Relaxed structures: BiFeO3

In BiFeO3, every Fe atom was replaced by Sc or Ru. Each began in the structure of BiFeO3, and the atoms and the lattice relaxed within its symmetry.

BiFeO3 (P4mm), spin-polarized, not the ground state, unstable to distortion according to a learned potential, relaxed in rev-vdW-DF2 (VASP):
{"group": "P4mm", "cell": {"a": 3.727, "c": 4.811}, "sites": [["Bi", "1b", 0.5, 0.5, 0.0444], ["Fe", "1a", 0, 0, 0.4794], ["O", "1a", 0, 0, 0.859], ["O", "2c", 0, 0.5, 0.3296]]}

BiScO3 (P4mm), unstable to distortion according to a learned potential, relaxed in rev-vdW-DF2 (VASP):
{"group": "P4mm", "cell": {"a": 3.837, "c": 4.923}, "sites": [["Bi", "1b", 0.5, 0.5, 0.0521], ["O", "1a", 0, 0, 0.8701], ["O", "2c", 0, 0.5, 0.3219], ["Sc", "1a", 0, 0, 0.476]]}

BiScO3 (P4mm), held on the lattice of BiFeO3, relaxed in rev-vdW-DF2 (VASP):
{"group": "P4mm", "cell": {"a": 3.727, "c": 4.811}, "sites": [["Bi", "1b", 0.5, 0.5, 0.0385], ["O", "1a", 0, 0, 0.8822], ["O", "2c", 0, 0.5, 0.3206], ["Sc", "1a", 0, 0, 0.48]]}
